Relaxed structures: ZrAl3

In ZrAl3, every Al atom was replaced by Ga, In or Pt. Each began in the structure of ZrAl3, and the atoms and the lattice relaxed within its symmetry.

ZrAl3 (I4/mmm), relaxed in OFR2 (VASP):
{"group": "I4/mmm", "cell": {"a": 3.929, "c": 8.936}, "sites": [["Al", "2b", 0, 0, 0.5], ["Al", "4d", 0, 0.5, 0.25], ["Zr", "2a", 0, 0, 0]]}

ZrAl3 (I4/mmm), relaxed in MS2 (VASP):
{"group": "I4/mmm", "cell": {"a": 3.939, "c": 8.974}, "sites": [["Al", "2b", 0, 0, 0.5], ["Al", "4d", 0, 0.5, 0.25], ["Zr", "2a", 0, 0, 0]]}

ZrAl3 (I4/mmm), relaxed in optB88-vdW (SIESTA):
{"group": "I4/mmm", "cell": {"a": 3.981, "c": 9.088}, "sites": [["Al", "2b", 0, 0, 0.5], ["Al", "4d", 0, 0.5, 0.25], ["Zr", "2a", 0, 0, 0]]}

ZrGa3 (I4/mmm), relaxed in r2SCAN (VASP):
{"group": "I4/mmm", "cell": {"a": 3.882, "c": 9.119}, "sites": [["Ga", "2b", 0, 0, 0.5], ["Ga", "4d", 0, 0.5, 0.25], ["Zr", "2a", 0, 0, 0]]}

ZrGa3 (I4/mmm), relaxed in LDA (GPAW):
{"group": "I4/mmm", "cell": {"a": 3.828, "c": 8.954}, "sites": [["Ga", "2b", 0, 0, 0.5], ["Ga", "4d", 0, 0.5, 0.25], ["Zr", "2a", 0, 0, 0]]}

ZrGa3 (I4/mmm), relaxed in OFR2 (VASP):
{"group": "I4/mmm", "cell": {"a": 3.859, "c": 9.064}, "sites": [["Ga", "2b", 0, 0, 0.5], ["Ga", "4d", 0, 0.5, 0.25], ["Zr", "2a", 0, 0, 0]]}

ZrGa3 (I4/mmm), relaxed in MS2 (VASP):
{"group": "I4/mmm", "cell": {"a": 3.868, "c": 9.042}, "sites": [["Ga", "2b", 0, 0, 0.5], ["Ga", "4d", 0, 0.5, 0.25], ["Zr", "2a", 0, 0, 0]]}

ZrGa3 (I4/mmm), relaxed in HSE06 (VASP):
{"group": "I4/mmm", "cell": {"a": 3.9, "c": 9.09}, "sites": [["Ga", "2b", 0, 0, 0.5], ["Ga", "4d", 0, 0.5, 0.25], ["Zr", "2a", 0, 0, 0]]}

ZrIn3 (I4/mmm), relaxed in r2SCAN (VASP):
{"group": "I4/mmm", "cell": {"a": 4.258, "c": 9.893}, "sites": [["In", "2b", 0, 0, 0.5], ["In", "4d", 0, 0.5, 0.25], ["Zr", "2a", 0, 0, 0]]}

ZrIn3 (I4/mmm), relaxed in PBEsol (VASP):
{"group": "I4/mmm", "cell": {"a": 4.224, "c": 9.778}, "sites": [["In", "2b", 0, 0, 0.5], ["In", "4d", 0, 0.5, 0.25], ["Zr", "2a", 0, 0, 0]]}

ZrIn3 (I4/mmm), relaxed in LDA (GPAW):
{"group": "I4/mmm", "cell": {"a": 4.167, "c": 9.651}, "sites": [["In", "2b", 0, 0, 0.5], ["In", "4d", 0, 0.5, 0.25], ["Zr", "2a", 0, 0, 0]]}

ZrIn3 (I4/mmm), relaxed in OFR2 (VASP):
{"group": "I4/mmm", "cell": {"a": 4.225, "c": 9.803}, "sites": [["In", "2b", 0, 0, 0.5], ["In", "4d", 0, 0.5, 0.25], ["Zr", "2a", 0, 0, 0]]}

ZrIn3 (I4/mmm), relaxed in MS2 (VASP):
{"group": "I4/mmm", "cell": {"a": 4.234, "c": 9.777}, "sites": [["In", "2b", 0, 0, 0.5], ["In", "4d", 0, 0.5, 0.25], ["Zr", "2a", 0, 0, 0]]}

ZrIn3 (I4/mmm), relaxed in HSE06 (VASP):
{"group": "I4/mmm", "cell": {"a": 4.258, "c": 9.822}, "sites": [["In", "2b", 0, 0, 0.5], ["In", "4d", 0, 0.5, 0.25], ["Zr", "2a", 0, 0, 0]]}

ZrPt3 (I4/mmm), relaxed in r2SCAN (VASP):
{"group": "I4/mmm", "cell": {"a": 3.993, "c": 8.234}, "sites": [["Pt", "2b", 0, 0, 0.5], ["Pt", "4d", 0, 0.5, 0.25], ["Zr", "2a", 0, 0, 0]]}

ZrPt3 (I4/mmm), relaxed in PBEsol (VASP):
{"group": "I4/mmm", "cell": {"a": 3.965, "c": 8.171}, "sites": [["Pt", "2b", 0, 0, 0.5], ["Pt", "4d", 0, 0.5, 0.25], ["Zr", "2a", 0, 0, 0]]}

ZrPt3 (I4/mmm), relaxed in LDA (GPAW):
{"group": "I4/mmm", "cell": {"a": 3.934, "c": 8.109}, "sites": [["Pt", "2b", 0, 0, 0.5], ["Pt", "4d", 0, 0.5, 0.25], ["Zr", "2a", 0, 0, 0]]}

ZrPt3 (I4/mmm), relaxed in OFR2 (VASP):
{"group": "I4/mmm", "cell": {"a": 3.975, "c": 8.188}, "sites": [["Pt", "2b", 0, 0, 0.5], ["Pt", "4d", 0, 0.5, 0.25], ["Zr", "2a", 0, 0, 0]]}

ZrPt3 (I4/mmm), relaxed in MS2 (VASP):
{"group": "I4/mmm", "cell": {"a": 3.961, "c": 8.179}, "sites": [["Pt", "2b", 0, 0, 0.5], ["Pt", "4d", 0, 0.5, 0.25], ["Zr", "2a", 0, 0, 0]]}

ZrPt3 (I4/mmm), relaxed in HSE06 (VASP):
{"group": "I4/mmm", "cell": {"a": 3.974, "c": 8.233}, "sites": [["Pt", "2b", 0, 0, 0.5], ["Pt", "4d", 0, 0.5, 0.25], ["Zr", "2a", 0, 0, 0]]}

ZrPt3 (I4/mmm), relaxed in optB88-vdW (SIESTA):
{"group": "I4/mmm", "cell": {"a": 4.025, "c": 8.275}, "sites": [["Pt", "2b", 0, 0, 0.5], ["Pt", "4d", 0, 0.5, 0.25], ["Zr", "2a", 0, 0, 0]]}

ZrPt3 (I4/mmm), held on the lattice of ZrAl3, relaxed in r2SCAN (VASP):
{"group": "I4/mmm", "cell": {"a": 3.942, "c": 8.968}, "sites": [["Pt", "2b", 0, 0, 0.5], ["Pt", "4d", 0, 0.5, 0.25], ["Zr", "2a", 0, 0, 0]]}

ZrPt3 (I4/mmm), held on the lattice of ZrAl3, relaxed in PBEsol (VASP):
{"group": "I4/mmm", "cell": {"a": 3.932, "c": 8.948}, "sites": [["Pt", "2b", 0, 0, 0.5], ["Pt", "4d", 0, 0.5, 0.25], ["Zr", "2a", 0, 0, 0]]}

ZrPt3 (I4/mmm), held on the lattice of ZrAl3, relaxed in LDA (GPAW):
{"group": "I4/mmm", "cell": {"a": 3.9, "c": 8.875}, "sites": [["Pt", "2b", 0, 0, 0.5], ["Pt", "4d", 0, 0.5, 0.25], ["Zr", "2a", 0, 0, 0]]}

ZrPt3 (I4/mmm), held on the lattice of ZrAl3, relaxed in OFR2 (VASP):
{"group": "I4/mmm", "cell": {"a": 3.929, "c": 8.936}, "sites": [["Pt", "2b", 0, 0, 0.5], ["Pt", "4d", 0, 0.5, 0.25], ["Zr", "2a", 0, 0, 0]]}

ZrPt3 (I4/mmm), held on the lattice of ZrAl3, relaxed in MS2 (VASP):
{"group": "I4/mmm", "cell": {"a": 3.939, "c": 8.975}, "sites": [["Pt", "2b", 0, 0, 0.5], ["Pt", "4d", 0, 0.5, 0.25], ["Zr", "2a", 0, 0, 0]]}

ZrPt3 (I4/mmm), held on the lattice of ZrAl3, relaxed in HSE06 (VASP):
{"group": "I4/mmm", "cell": {"a": 3.941, "c": 8.991}, "sites": [["Pt", "2b", 0, 0, 0.5], ["Pt", "4d", 0, 0.5, 0.25], ["Zr", "2a", 0, 0, 0]]}
